Relaxed structures: ScNi2

The amount of Zn in ScNi2 was varied, by putting it in place of one Ni atom in cells of 48, 24 and 6 atoms. In each cell the atoms and the lattice relaxed.

ScNi2 (Fd-3m), relaxed in vdW-DF-cx (Quantum ESPRESSO):
{"group": "Fd-3m", "origin": 2, "cell": {"a": 6.808}, "sites": [["Ni", "16d", 0, 0, 0.5], ["Sc", "8a", 0.125, 0.125, 0.125]]}

ScNi2 (Fd-3m), relaxed in mBEEF (VASP):
{"group": "Fd-3m", "origin": 2, "cell": {"a": 6.846}, "sites": [["Ni", "16d", 0, 0, 0.5], ["Sc", "8a", 0.125, 0.125, 0.125]]}

ScNi2 (Fd-3m), relaxed in SCAN (VASP):
{"group": "Fd-3m", "origin": 2, "cell": {"a": 6.818}, "sites": [["Ni", "16d", 0, 0, 0.5], ["Sc", "8a", 0.125, 0.125, 0.125]]}

ScNi2 (Fd-3m), relaxed in HSE03 (our DFT code):
{"group": "Fd-3m", "origin": 2, "cell": {"a": 6.866}, "sites": [["Ni", "16d", 0, 0, 0.5], ["Sc", "8a", 0.125, 0.125, 0.125]]}

ScNi2 (Fd-3m), relaxed in HSE06 (our DFT code):
{"group": "Fd-3m", "origin": 2, "cell": {"a": 6.861}, "sites": [["Ni", "16d", 0, 0, 0.5], ["Sc", "8a", 0.125, 0.125, 0.125]]}

Zn substituting for Ni in ScNi2 (Fd-3m), 3.12% Zn, relaxed in r2SCAN (our DFT code):
{"group": "R-3m", "cell": {"a": 9.724, "c": 23.686}, "sites": [["Ni", "3b", 0, 0, 0.5], ["Ni", "9d", 0, 0.5, 0.5], ["Ni", "9e", 0, 0.5, 0], ["Ni", "18h", 0.0833, 0.1666, 0.4167], ["Ni", "18h", 0.0844, 0.1688, 0.9165], ["Ni", "36i", 0.0001, 0.2499, 0.2499], ["Sc", "6c", 0, 0, 0.1871], ["Sc", "6c", 0, 0, 0.3115], ["Sc", "18h", 0.0001, 0.5001, 0.1872], ["Sc", "18h", 0.0058, 0.5029, 0.3122], ["Zn", "3a", 0, 0, 0]]}

Zn substituting for Ni in ScNi2 (Fd-3m), 3.12% Zn, relaxed in PBEsol (our DFT code):
{"group": "R-3m", "cell": {"a": 9.669, "c": 23.563}, "sites": [["Ni", "3b", 0, 0, 0.5], ["Ni", "9d", 0, 0.5, 0.5], ["Ni", "9e", 0, 0.5, 0], ["Ni", "18h", 0.0833, 0.1666, 0.4167], ["Ni", "18h", 0.0843, 0.1686, 0.9165], ["Ni", "36i", 0.0001, 0.2499, 0.2499], ["Sc", "6c", 0, 0, 0.1871], ["Sc", "6c", 0, 0, 0.3115], ["Sc", "18h", 0.0001, 0.5, 0.1872], ["Sc", "18h", 0.0058, 0.5029, 0.3122], ["Zn", "3a", 0, 0, 0]]}

Zn substituting for Ni in ScNi2 (Fd-3m), 3.12% Zn, relaxed in HSE03 (our DFT code):
{"group": "R-3m", "cell": {"a": 9.76, "c": 23.725}, "sites": [["Ni", "3b", 0, 0, 0.5], ["Ni", "9d", 0, 0.5, 0.5], ["Ni", "9e", 0, 0.5, 0], ["Ni", "18h", 0.0832, 0.1665, 0.4166], ["Ni", "18h", 0.0846, 0.1691, 0.9169], ["Ni", "36i", 0.0002, 0.2498, 0.2498], ["Sc", "6c", 0, 0, 0.1863], ["Sc", "6c", 0, 0, 0.3108], ["Sc", "18h", 0.0006, 0.5003, 0.1871], ["Sc", "18h", 0.0073, 0.5036, 0.3124], ["Zn", "3a", 0, 0, 0]]}

Zn substituting for Ni in ScNi2 (Fd-3m), 3.12% Zn, relaxed in HSE06 (our DFT code):
{"group": "R-3m", "cell": {"a": 9.756, "c": 23.7}, "sites": [["Ni", "3b", 0, 0, 0.5], ["Ni", "9d", 0, 0.5, 0.5], ["Ni", "9e", 0, 0.5, 0], ["Ni", "18h", 0.0832, 0.1665, 0.4166], ["Ni", "18h", 0.0846, 0.1692, 0.917], ["Ni", "36i", 0.0002, 0.2498, 0.2498], ["Sc", "6c", 0, 0, 0.1862], ["Sc", "6c", 0, 0, 0.3107], ["Sc", "18h", 0.0007, 0.5004, 0.1871], ["Sc", "18h", 0.0075, 0.5037, 0.3124], ["Zn", "3a", 0, 0, 0]]}

Zn substituting for Ni in ScNi2 (Fd-3m), 6.25% Zn, relaxed in r2SCAN (our DFT code):
{"group": "R-3m", "cell": {"a": 9.762, "c": 11.82}, "sites": [["Ni", "9e", 0, 0.5, 0], ["Ni", "18g", 0, 0.2497, 0.5], ["Ni", "18h", 0.0844, 0.1688, 0.167], ["Sc", "6c", 0, 0, 0.3761], ["Sc", "18h", 0.0056, 0.5028, 0.3749], ["Zn", "3a", 0, 0, 0]]}

Zn substituting for Ni in ScNi2 (Fd-3m), 6.25% Zn, relaxed in PBEsol (our DFT code):
{"group": "R-3m", "cell": {"a": 9.706, "c": 11.761}, "sites": [["Ni", "9e", 0, 0.5, 0], ["Ni", "18g", 0, 0.2498, 0.5], ["Ni", "18h", 0.0843, 0.1687, 0.167], ["Sc", "6c", 0, 0, 0.3762], ["Sc", "18h", 0.0057, 0.5028, 0.3749], ["Zn", "3a", 0, 0, 0]]}

Zn substituting for Ni in ScNi2 (Fd-3m), 6.25% Zn, relaxed in HSE03 (our DFT code):
{"group": "R-3m", "cell": {"a": 9.808, "c": 11.829}, "sites": [["Ni", "9e", 0, 0.5, 0], ["Ni", "18g", 0, 0.2493, 0.5], ["Ni", "18h", 0.0845, 0.169, 0.1664], ["Sc", "6c", 0, 0, 0.3759], ["Sc", "18h", 0.0065, 0.5032, 0.3745], ["Zn", "3a", 0, 0, 0]]}

Zn substituting for Ni in ScNi2 (Fd-3m), 6.25% Zn, relaxed in HSE06 (our DFT code):
{"group": "R-3m", "cell": {"a": 9.805, "c": 11.812}, "sites": [["Ni", "9e", 0, 0.5, 0], ["Ni", "18g", 0, 0.2493, 0.5], ["Ni", "18h", 0.0845, 0.1691, 0.1663], ["Sc", "6c", 0, 0, 0.3758], ["Sc", "18h", 0.0065, 0.5033, 0.3745], ["Zn", "3a", 0, 0, 0]]}

Zn substituting for Ni in ScNi2 (Fd-3m), 25% Zn, relaxed in r2SCAN (our DFT code):
{"group": "R-3m", "cell": {"a": 4.992, "c": 11.739}, "sites": [["Ni", "9d", 0, 0.5, 0.5], ["Sc", "6c", 0, 0, 0.3758], ["Zn", "3a", 0, 0, 0]]}

Zn substituting for Ni in ScNi2 (Fd-3m), 25% Zn, relaxed in PBEsol (our DFT code):
{"group": "R-3m", "cell": {"a": 4.959, "c": 11.686}, "sites": [["Ni", "9d", 0, 0.5, 0.5], ["Sc", "6c", 0, 0, 0.3757], ["Zn", "3a", 0, 0, 0]]}

Zn substituting for Ni in ScNi2 (Fd-3m), 25% Zn, relaxed in vdW-DF-cx (Quantum ESPRESSO):
{"group": "R-3m", "cell": {"a": 4.961, "c": 11.68}, "sites": [["Ni", "9d", 0, 0.5, 0.5], ["Sc", "6c", 0, 0, 0.3756], ["Zn", "3a", 0, 0, 0]]}

Zn substituting for Ni in ScNi2 (Fd-3m), 25% Zn, relaxed in mBEEF (VASP):
{"group": "R-3m", "cell": {"a": 5.002, "c": 11.731}, "sites": [["Ni", "9d", 0, 0.5, 0.5], ["Sc", "6c", 0, 0, 0.3756], ["Zn", "3a", 0, 0, 0]]}

Zn substituting for Ni in ScNi2 (Fd-3m), 25% Zn, relaxed in SCAN (VASP):
{"group": "R-3m", "cell": {"a": 4.975, "c": 11.701}, "sites": [["Ni", "9d", 0, 0.5, 0.5], ["Sc", "6c", 0, 0, 0.3753], ["Zn", "3a", 0, 0, 0]]}

Zn substituting for Ni in ScNi2 (Fd-3m), 25% Zn, relaxed in HSE03 (our DFT code):
{"group": "R-3m", "cell": {"a": 5.058, "c": 11.619}, "sites": [["Ni", "9d", 0, 0.5, 0.5], ["Sc", "6c", 0, 0, 0.3732], ["Zn", "3a", 0, 0, 0]]}

Zn substituting for Ni in ScNi2 (Fd-3m), 25% Zn, relaxed in HSE06 (our DFT code):
{"group": "R-3m", "cell": {"a": 5.059, "c": 11.59}, "sites": [["Ni", "9d", 0, 0.5, 0.5], ["Sc", "6c", 0, 0, 0.373], ["Zn", "3a", 0, 0, 0]]}
